Relaxed structures: Be8HfZr3

In Be8HfZr3, every Zr atom was replaced by Sc, Ti, Nb or Ta. Each began in the structure of Be8HfZr3, and the atoms and the lattice relaxed within its symmetry.

Be8HfZr3 (Fmmm), relaxed in PBEsol+SOC (our DFT code):
{"group": "Fmmm", "cell": {"a": 6.383, "b": 7.572, "c": 13.102}, "sites": [["Be", "16j", 0.25, 0.25, 0.0829], ["Be", "16n", 0.2425, 0, 0.3337], ["Hf", "4b", 0, 0, 0.5], ["Zr", "4a", 0, 0, 0], ["Zr", "8c", 0, 0.25, 0.25]]}

Be8HfZr3 (Fmmm), relaxed in r2SCAN+SOC (our DFT code):
{"group": "Fmmm", "cell": {"a": 6.455, "b": 7.612, "c": 13.177}, "sites": [["Be", "16j", 0.25, 0.25, 0.0828], ["Be", "16n", 0.2448, 0, 0.3338], ["Hf", "4b", 0, 0, 0.5], ["Zr", "4a", 0, 0, 0], ["Zr", "8c", 0, 0.25, 0.25]]}

Be8HfSc3 (Fmmm), unstable to distortion according to a learned potential, relaxed in PBEsol (VASP):
{"group": "Fmmm", "cell": {"a": 6.222, "b": 7.705, "c": 13.345}, "sites": [["Be", "16j", 0.25, 0.25, 0.0823], ["Be", "16n", 0.2302, 0, 0.334], ["Hf", "4b", 0, 0, 0.5], ["Sc", "4a", 0, 0, 0], ["Sc", "8c", 0, 0.25, 0.25]]}

Be8HfSc3 (Fmmm), unstable to distortion according to a learned potential, relaxed in PBEsol+SOC (our DFT code):
{"group": "Fmmm", "cell": {"a": 6.21, "b": 7.705, "c": 13.334}, "sites": [["Be", "16j", 0.25, 0.25, 0.0824], ["Be", "16n", 0.2312, 0, 0.3341], ["Hf", "4b", 0, 0, 0.5], ["Sc", "4a", 0, 0, 0], ["Sc", "8c", 0, 0.25, 0.25]]}

Be8HfSc3 (Fmmm), unstable to distortion according to a learned potential, relaxed in r2SCAN+SOC (our DFT code):
{"group": "Fmmm", "cell": {"a": 6.293, "b": 7.745, "c": 13.403}, "sites": [["Be", "16j", 0.25, 0.25, 0.0822], ["Be", "16n", 0.2308, 0, 0.3342], ["Hf", "4b", 0, 0, 0.5], ["Sc", "4a", 0, 0, 0], ["Sc", "8c", 0, 0.25, 0.25]]}

Be8HfTi3 (Fmmm), relaxed in PBEsol (VASP):
{"group": "Fmmm", "cell": {"a": 5.857, "b": 7.428, "c": 12.803}, "sites": [["Be", "16j", 0.25, 0.25, 0.0854], ["Be", "16n", 0.2263, 0, 0.1683], ["Hf", "4b", 0, 0, 0.5], ["Ti", "4a", 0, 0, 0], ["Ti", "8c", 0, 0.25, 0.25]]}

Be8HfTi3 (Fmmm), relaxed in PBEsol+SOC (our DFT code):
{"group": "Fmmm", "cell": {"a": 5.861, "b": 7.418, "c": 12.789}, "sites": [["Be", "16j", 0.25, 0.25, 0.0853], ["Be", "16n", 0.2262, 0, 0.1683], ["Hf", "4b", 0, 0, 0.5], ["Ti", "4a", 0, 0, 0], ["Ti", "8c", 0, 0.25, 0.25]]}

Be8HfTi3 (Fmmm), relaxed in r2SCAN+SOC (our DFT code):
{"group": "Fmmm", "cell": {"a": 5.901, "b": 7.458, "c": 12.868}, "sites": [["Be", "16j", 0.25, 0.25, 0.0853], ["Be", "16n", 0.2293, 0, 0.1682], ["Hf", "4b", 0, 0, 0.5], ["Ti", "4a", 0, 0, 0], ["Ti", "8c", 0, 0.25, 0.25]]}

Be8HfNb3 (Fmmm), relaxed in PBEsol (VASP):
{"group": "Fmmm", "cell": {"a": 6.078, "b": 7.322, "c": 12.656}, "sites": [["Be", "16j", 0.25, 0.25, 0.0848], ["Be", "16n", 0.2391, 0, 0.1679], ["Hf", "4b", 0, 0, 0.5], ["Nb", "4a", 0, 0, 0], ["Nb", "8c", 0, 0.25, 0.25]]}

Be8HfNb3 (Fmmm), relaxed in PBEsol+SOC (our DFT code):
{"group": "Fmmm", "cell": {"a": 6.079, "b": 7.32, "c": 12.655}, "sites": [["Be", "16j", 0.25, 0.25, 0.0847], ["Be", "16n", 0.2393, 0, 0.1679], ["Hf", "4b", 0, 0, 0.5], ["Nb", "4a", 0, 0, 0], ["Nb", "8c", 0, 0.25, 0.25]]}

Be8HfNb3 (Fmmm), relaxed in r2SCAN+SOC (our DFT code):
{"group": "Fmmm", "cell": {"a": 6.119, "b": 7.36, "c": 12.723}, "sites": [["Be", "16j", 0.25, 0.25, 0.0847], ["Be", "16n", 0.2398, 0, 0.1679], ["Hf", "4b", 0, 0, 0.5], ["Nb", "4a", 0, 0, 0], ["Nb", "8c", 0, 0.25, 0.25]]}

Be8HfTa3 (Fmmm), relaxed in PBEsol (VASP):
{"group": "Fmmm", "cell": {"a": 6.034, "b": 7.302, "c": 12.631}, "sites": [["Be", "16j", 0.25, 0.25, 0.0848], ["Be", "16n", 0.2412, 0, 0.1679], ["Hf", "4b", 0, 0, 0.5], ["Ta", "4a", 0, 0, 0], ["Ta", "8c", 0, 0.25, 0.25]]}

Be8HfTa3 (Fmmm), relaxed in PBEsol+SOC (our DFT code):
{"group": "Fmmm", "cell": {"a": 6.026, "b": 7.295, "c": 12.624}, "sites": [["Be", "16j", 0.25, 0.25, 0.0847], ["Be", "16n", 0.2414, 0, 0.1679], ["Hf", "4b", 0, 0, 0.5], ["Ta", "4a", 0, 0, 0], ["Ta", "8c", 0, 0.25, 0.25]]}

Be8HfTa3 (Fmmm), relaxed in r2SCAN+SOC (our DFT code):
{"group": "Fmmm", "cell": {"a": 6.059, "b": 7.327, "c": 12.672}, "sites": [["Be", "16j", 0.25, 0.25, 0.0848], ["Be", "16n", 0.2415, 0, 0.1679], ["Hf", "4b", 0, 0, 0.5], ["Ta", "4a", 0, 0, 0], ["Ta", "8c", 0, 0.25, 0.25]]}

Be8HfTi3 (Fmmm), held on the lattice of Be8HfZr3, relaxed in r2SCAN (our DFT code):
{"group": "Fmmm", "cell": {"a": 6.459, "b": 7.612, "c": 13.176}, "sites": [["Be", "16j", 0.25, 0.25, 0.0848], ["Be", "16n", 0.2334, 0, 0.1678], ["Hf", "4b", 0, 0, 0.5], ["Ti", "4a", 0, 0, 0], ["Ti", "8c", 0, 0.25, 0.25]]}

Be8HfTi3 (Fmmm), held on the lattice of Be8HfZr3, relaxed in PBEsol (VASP):
{"group": "Fmmm", "cell": {"a": 6.391, "b": 7.576, "c": 13.107}, "sites": [["Be", "16j", 0.25, 0.25, 0.0848], ["Be", "16n", 0.2296, 0, 0.1678], ["Hf", "4b", 0, 0, 0.5], ["Ti", "4a", 0, 0, 0], ["Ti", "8c", 0, 0.25, 0.25]]}

Be8HfTi3 (Fmmm), held on the lattice of Be8HfZr3, relaxed in PBEsol+SOC (our DFT code):
{"group": "Fmmm", "cell": {"a": 6.385, "b": 7.571, "c": 13.1}, "sites": [["Be", "16j", 0.25, 0.25, 0.0848], ["Be", "16n", 0.2286, 0, 0.1678], ["Hf", "4b", 0, 0, 0.5], ["Ti", "4a", 0, 0, 0], ["Ti", "8c", 0, 0.25, 0.25]]}

Be8HfTi3 (Fmmm), held on the lattice of Be8HfZr3, relaxed in r2SCAN+SOC (our DFT code):
{"group": "Fmmm", "cell": {"a": 6.455, "b": 7.612, "c": 13.177}, "sites": [["Be", "16j", 0.25, 0.25, 0.0848], ["Be", "16n", 0.2336, 0, 0.1678], ["Hf", "4b", 0, 0, 0.5], ["Ti", "4a", 0, 0, 0], ["Ti", "8c", 0, 0.25, 0.25]]}
